Relaxed structures: Ir2PtNiSi4

Biaxial strain was applied to Ir2PtNiSi4 in the (010) plane. Positive strain is tensile. Indices refer to the conventional cell of the ordered crystal (Amm2). The atoms and the rest of the lattice relaxed, so that the only stress is the imposed one.

Ir2PtNiSi4 (Amm2), -1.2% biaxial strain in the (010) plane, relaxed in PBEsol (VASP):
{"group": "Amm2", "cell": {"a": 3.524, "b": 5.996, "c": 9.883}, "sites": [["Ir", "4e", 0.5, 0.2435, 0.3355], ["Ni", "2a", 0, 0, 0.1604], ["Pt", "2a", 0, 0, 0.6597], ["Si", "2a", 0, 0, 0.4181], ["Si", "2a", 0, 0, 0.9264], ["Si", "4e", 0.5, 0.2358, 0.0822]]}

Ir2PtNiSi4 (Amm2), -2.4% biaxial strain in the (010) plane, relaxed in PBEsol (VASP):
{"group": "Amm2", "cell": {"a": 3.481, "b": 6.17, "c": 9.763}, "sites": [["Ir", "4e", 0.5, 0.2357, 0.3344], ["Ni", "2a", 0, 0, 0.1604], ["Pt", "2a", 0, 0, 0.6629], ["Si", "2a", 0, 0, 0.4195], ["Si", "2a", 0, 0, 0.9253], ["Si", "4e", 0.5, 0.2359, 0.0815]]}

Ir2PtNiSi4 (Amm2), -3.6% biaxial strain in the (010) plane, relaxed in PBEsol (VASP):
{"group": "Amm2", "cell": {"a": 3.438, "b": 6.377, "c": 9.642}, "sites": [["Ir", "4e", 0.5, 0.2272, 0.3332], ["Ni", "2a", 0, 0, 0.16], ["Pt", "2a", 0, 0, 0.667], ["Si", "2a", 0, 0, 0.421], ["Si", "2a", 0, 0, 0.9239], ["Si", "4e", 0.5, 0.2364, 0.0808]]}

Ir2PtNiSi4 (Amm2), -3.6% biaxial strain in the (010) plane, other dimensions held, relaxed in PBEsol (VASP):
{"group": "Amm2", "cell": {"a": 3.438, "b": 5.892, "c": 9.642}, "sites": [["Ir", "4e", 0.5, 0.2426, 0.3335], ["Ni", "2a", 0, 0, 0.1627], ["Pt", "2a", 0, 0, 0.6614], ["Si", "2a", 0, 0, 0.4196], ["Si", "2a", 0, 0, 0.9282], ["Si", "4e", 0.5, 0.2343, 0.0805]]}
